Relaxed structures: WPt6Zn

One point defect at a time was put into WPt6Zn: W vacancy; Pt vacancy (next to 8 Pt, 2 W and 2 Zn); He interstitial. The perfect cell has 32 atoms. Its lattice was held, and the atoms relaxed.

A neutral W vacancy in WPt6Zn (P4/mmm), 32-atom cell, relaxed in r2SCAN:
{"group": "I4/mmm", "cell": {"a": 7.855, "c": 15.603}, "sites": [["Pt", "8f", 0.25, 0.25, 0.25], ["Pt", "8h", 0.2498, 0.2498, 0], ["Pt", "16n", 0, 0.2494, 0.3776], ["Pt", "16n", 0, 0.2525, 0.1229], ["W", "2b", 0, 0, 0.5], ["W", "4c", 0, 0.5, 0], ["Zn", "4d", 0, 0.5, 0.25], ["Zn", "4e", 0, 0, 0.2458]]}

A neutral W vacancy in WPt6Zn (P4/mmm), 32-atom cell, relaxed in PBEsol:
{"group": "I4/mmm", "cell": {"a": 7.816, "c": 15.527}, "sites": [["Pt", "8f", 0.25, 0.25, 0.25], ["Pt", "8h", 0.2497, 0.2497, 0], ["Pt", "16n", 0, 0.2496, 0.3774], ["Pt", "16n", 0, 0.2519, 0.1229], ["W", "2b", 0, 0, 0.5], ["W", "4c", 0, 0.5, 0], ["Zn", "4d", 0, 0.5, 0.25], ["Zn", "4e", 0, 0, 0.2464]]}

A neutral Pt vacancy (next to 8 Pt, 2 W and 2 Zn) in WPt6Zn (P4/mmm), 32-atom cell, relaxed in r2SCAN:
{"group": "Imm2", "cell": {"a": 7.855, "b": 7.855, "c": 15.603}, "sites": [["Pt", "2a", 0, 0, 0.1261], ["Pt", "2a", 0, 0, 0.6245], ["Pt", "2a", 0, 0, 0.875], ["Pt", "2b", 0, 0.5, 0.1292], ["Pt", "2b", 0, 0.5, 0.3691], ["Pt", "2b", 0, 0.5, 0.635], ["Pt", "2b", 0, 0.5, 0.8718], ["Pt", "4d", 0, 0.2364, 0.2522], ["Pt", "4d", 0, 0.2426, 0.7515], ["Pt", "4d", 0, 0.2521, 0.9997], ["Pt", "4d", 0, 0.2542, 0.4983], ["Pt", "8e", 0.2461, 0.2423, 0.3719], ["Pt", "8e", 0.2493, 0.2521, 0.1277], ["W", "4c", 0.2465, 0, 0.2519], ["W", "4c", 0.2493, 0, 0.75], ["Zn", "4c", 0.2346, 0, 0.4945], ["Zn", "4c", 0.249, 0.5, 0.5007]]}

A neutral Pt vacancy (next to 8 Pt, 2 W and 2 Zn) in WPt6Zn (P4/mmm), 32-atom cell, relaxed in PBEsol:
{"group": "Imm2", "cell": {"a": 7.816, "b": 7.816, "c": 15.527}, "sites": [["Pt", "2a", 0, 0, 0.1286], ["Pt", "2a", 0, 0, 0.37], ["Pt", "2a", 0, 0, 0.6339], ["Pt", "2a", 0, 0, 0.8722], ["Pt", "2b", 0, 0.5, 0.1262], ["Pt", "2b", 0, 0.5, 0.6251], ["Pt", "2b", 0, 0.5, 0.8749], ["Pt", "4d", 0, 0.2465, 0.4985], ["Pt", "4d", 0, 0.2478, 0.9997], ["Pt", "4d", 0, 0.256, 0.7514], ["Pt", "4d", 0, 0.2617, 0.252], ["Pt", "8e", 0.2462, 0.2567, 0.3721], ["Pt", "8e", 0.2494, 0.2482, 0.1275], ["W", "4c", 0.2467, 0.5, 0.2518], ["W", "4c", 0.2497, 0.5, 0.7501], ["Zn", "4c", 0.2356, 0.5, 0.4949], ["Zn", "4c", 0.2491, 0, 0.5006]]}

A neutral He interstitial in WPt6Zn (P4/mmm), 32-atom cell, relaxed in r2SCAN:
{"group": "Immm", "cell": {"a": 7.855, "b": 7.855, "c": 15.603}, "sites": [["He", "2b", 0, 0.5, 0.5], ["Pt", "4e", 0.2158, 0, 0], ["Pt", "4f", 0.2437, 0.5, 0], ["Pt", "4i", 0, 0, 0.1332], ["Pt", "4i", 0, 0, 0.3723], ["Pt", "4j", 0, 0.5, 0.1288], ["Pt", "4j", 0, 0.5, 0.3622], ["Pt", "8m", 0.2468, 0, 0.2527], ["Pt", "16o", 0.2476, 0.2526, 0.3732], ["W", "8l", 0, 0.2495, 0.2496], ["Zn", "4g", 0, 0.2575, 0], ["Zn", "4h", 0, 0.2198, 0.5]]}

A neutral He interstitial in WPt6Zn (P4/mmm), 32-atom cell, relaxed in PBEsol:
{"group": "Immm", "cell": {"a": 7.816, "b": 7.816, "c": 15.527}, "sites": [["He", "2b", 0, 0.5, 0.5], ["Pt", "4e", 0.2181, 0, 0], ["Pt", "4f", 0.2446, 0.5, 0], ["Pt", "4i", 0, 0, 0.1327], ["Pt", "4i", 0, 0, 0.3723], ["Pt", "4j", 0, 0.5, 0.1283], ["Pt", "4j", 0, 0.5, 0.3632], ["Pt", "8m", 0.2473, 0, 0.2525], ["Pt", "16o", 0.248, 0.2523, 0.3734], ["W", "8l", 0, 0.2497, 0.2496], ["Zn", "4g", 0, 0.2569, 0], ["Zn", "4h", 0, 0.2222, 0.5]]}
